Crystal record: Mn3SO8 (P2)

Mn3SO8 was derived from Mn3TeO8 (P1) by replacing Te by S.

We optimised the atoms and lattice with plane-wave r2SCAN in VASP, keeping the symmetry. For comparison we relaxed it with PBEsol (VASP) and the machine-learned potential SevenNet-l3i5.

Computing times, on virtual CPUs of a shared Intel Xeon server
Method | k-points | One run
r2SCAN (VASP) | 8×7×6 | not given
PBEsol (VASP) | 8×7×6 | not given
r2SCAN-L (VASP) | 8×7×6 | not given
HSE06 (VASP) | 4×4×4 | not given
SevenNet-l3i5 | n/a | under 1 s on 1 CPU
PBEsol+DMFT (w2dynamics) | 8×8×6 | 28 min on 8 CPUs
One run is the wall time to compute the 12-atom cell from scratch, at fixed geometry with those k-points, plus any analysis of its bands, orbitals and charges, which differs between methods. DMFT's k-points and times are for primitive cells, which can have fewer atoms, and one run covers its bands and all the iterations of its loop.

r2SCAN tends to overstate a metal's moments. r2SCAN often misses the gap of magnetic compounds like this one. The formation energy's elemental references include antiferromagnetic fcc Mn and the S8 molecule. The density of states is a broadened average over interpolated bands, and can be 20% or more from the value at the Fermi level itself. Bulk Mn3SO8 was computed with parallel spins. At its relaxed geometry under PBEsol, one antiparallel start ends about 35 meV per magnetic atom lower, so the moment, gap and stability given are not the ground state's. That test may not hold for r2SCAN, which finds much larger moments.

The crystal is monoclinic, P2 (No. 3), with a = 4.401 Å, b = 5.350 Å, c = 4.718 Å, β = 95.5°. Its sites are O 2e (0.272, 0.268, 0.657), 2e (0.229, 0.004, 0.152), 2e (0.208, 0.763, 0.724), 2e (0.217, 0.559, 0.176); Mn 1d (1/2, 0.975, 1/2), 1c (1/2, 0.313, 0), 1b (0, 0.501, 1/2); S 1a (0, 0.791, 0).

At 0 K, SevenNet-l3i5 finds it unstable against strain.

Method | Formation energy (eV/atom) | Spin moment per atom (μB) | Volume per atom (Å³) | Density of states within 0.4 eV of E_F (states/eV per atom)
r2SCAN | −1.611 | 0.92 | 9.21 | 0.16
PBEsol | −1.406 | 0.77 | 8.85 | 0.41
SevenNet-l3i5 | n/a | n/a | 9.95 | n/a

It has no band gap in r2SCAN, and the states at the Fermi level are mainly Mn d and O p. Dynamical mean-field theory (PBEsol+DMFT in w2dynamics; U = 6.8 eV and J = 0.76 eV on Mn d; a static U of 8 eV on O p and 3 eV on S p) describes the paramagnet at 600 K. Such results depend on U and J, and a gap is typically 0.6 eV off. The paramagnet is an insulator, whose states are 62% Mn d just below the gap and 72% just above. It has a gap of about 1.1 eV and unscreened d moments of up to 3.9 μB. These are doubtful, since the loop parted the Mn sites' d counts by 0.4 electrons, which may be an artefact of its fixed density.